CaPbF6 (R-3)

This crystal was derived from ZnPbF6 (R-3) by replacing Zn by Ca. Relaxed with PBEsol (VASP) in place of PBEsol (our DFT code), this cell has proportions that differ by 4%, so its geometry is uncertain.

r2SCAN: meta-GGA DFT (our DFT code), gave the structure
HSE06: hybrid DFT (VASP), at the r2SCAN geometry
PBEsol: plane-wave DFT (our DFT code), relaxed for itself

Computing times, on virtual CPUs of a shared AMD EPYC server
Method | k-points | One run
r2SCAN (our DFT code) | 6×6×6 | 37 s on 1 CPU
PBEsol (our DFT code) | 6×6×6 | 26 s on 1 CPU
mBJ (VASP) | 6×6×6 | not given
HLE17 (VASP) | 6×6×6 | not given
HSE06 (VASP) | 3×3×3 | not given
HSE12s (VASP) | 3×3×3 | not given
HSE06+BSE (VASP) | 6×6×6 | not given
One run is the wall time to compute the 8-atom cell from scratch, at fixed geometry with those k-points, plus any analysis of its bands, orbitals and charges, which differs between methods. The time of a method with +BSE in its name includes its semilocal bands and screening, but not the run whose gap it borrows.

Spin-orbit coupling is left out of the properties listed below, though the crystal holds Pb.

data_CaPbF6
_symmetry_space_group_name_H-M 'R-3'
_symmetry_Int_Tables_number 148
_cell_length_a 5.521
_cell_length_b 5.521
_cell_length_c 15.365
_cell_angle_alpha 90
_cell_angle_beta 90
_cell_angle_gamma 120
loop_
_atom_site_label
_atom_site_fract_x
_atom_site_fract_y
_atom_site_fract_z
F1 0.3798 0.0151 0.2542
Ca1 0 0 0.5
Pb1 0 0 0

Ca has 6 F at 2.25 Å; Pb has 6 F at 2.07 Å.

At 0 K, r2SCAN finds no imaginary vibration at the zone centre.

Property | r2SCAN | HSE06 | PBEsol
Band gap (eV) | 4.55 | 5.93 | 3.77
Formation energy (eV/atom) | −2.909 | n/a | −2.687
Volume per atom (Å³) | 16.90 | n/a | 18.48
Mean static permittivity | 5.8 | n/a | 5.7
Bulk modulus (GPa) | n/a | n/a | 7
Harmonic-mean electron mass (m_e) | 1.044 | n/a | 1.021

In r2SCAN the valence edge is mainly F p; the conduction edge is mainly Pb s and F p. In VASP, PBEsol gives a volume per atom of 17.65 Å³ (while in our DFT code it gives 18.48 Å³). mBJ in the program VASP disagrees on the harmonic-mean electron mass, giving 2.148 m_e. HLE17 in the program VASP disagrees on the harmonic-mean electron mass, giving 1.659 m_e. Excitons were added by the Bethe-Salpeter equation (HSE06+BSE, in VASP), on r2SCAN bands moved rigidly to the gap of HSE06. In tests, such excitons' binding energies lay 10 to 90% above those of published calculations. The ions are held still. In a polar crystal their screening weakens the real binding, at times severalfold if it is well under 1 eV. The equation's k-mesh and limited bands can put its refractive index 5% off, or 10% near the absorption edge. HSE06's gap is often 1 to 3 eV too narrow in a wide-gap crystal, and about 1 eV in a thin film, which puts the excitons too low by as much, and an index up to 15% too high. In HSE06+BSE, the lowest direct exciton's binding energy is 3.10 eV, the lowest bright exciton's energy is 3.45 eV and the mean refractive index at 589 nm is 1.56. The binding energy counts from the smallest direct gap, and that exciton is dark or weak. The cohesive energies that follow leave out zero-point motion and spin-orbit coupling. Auxiliary-field quantum Monte Carlo (AFQMC, in our DFT code with VASP) gives a cohesive energy of 4.19 ± 0.10 eV/atom at the r2SCAN geometry, while PBEsol gives 4.38, r2SCAN gives 4.15, Hartree-Fock gives 2.83 and the RPA on Hartree-Fock's orbitals gives 3.89.

A sample of this composition has been made, with a cell that fits Fm-3m (Hoppe et al., 1958).